Hexagonal ZrCrN2 from first principles

ZrCrN2 was modelled from ZrWN2 (P-6; itself made from TaN by substitution) by replacing W by Cr.

We optimised the atoms and lattice with plane-wave PBEsol in VASP, keeping the symmetry. For comparison we relaxed it with the machine-learned potential SevenNet-l3i5.

Computing times, on virtual CPUs of a shared server
Method | k-points | One run
PBEsol (VASP) | 7×7×5 | 3.7 min on 6 CPUs
SevenNet-l3i5 | n/a | under 1 s on 1 CPU
One run is the wall time to compute the 12-atom cell from scratch, at fixed geometry with those k-points, plus any analysis of its bands, orbitals and charges, which differs between methods.

The spins were started parallel, and another order may lie lower.

Property | Method and value
Formation energy (eV/atom) | SevenNet-l3i5 gives −0.629
Volume per atom (Å³) | SevenNet-l3i5 gives 10.96
Bulk modulus (GPa) | SevenNet-l3i5 gives 230

At 0 K, SevenNet-l3i5 finds it unstable, with imaginary vibration in a supercell of 48 atoms (down to 113i cm⁻¹).

The crystal is hexagonal, P-6 (No. 174), with a = 5.081 Å, c = 5.594 Å. Its sites are N 6l (0.4212, 0.0106, 0.231); Zr 2g (0, 0, 0.246), 1d (1/3, 2/3, 1/2); Cr 1c (1/3, 2/3, 0), 1e (2/3, 1/3, 0), 1f (2/3, 1/3, 1/2).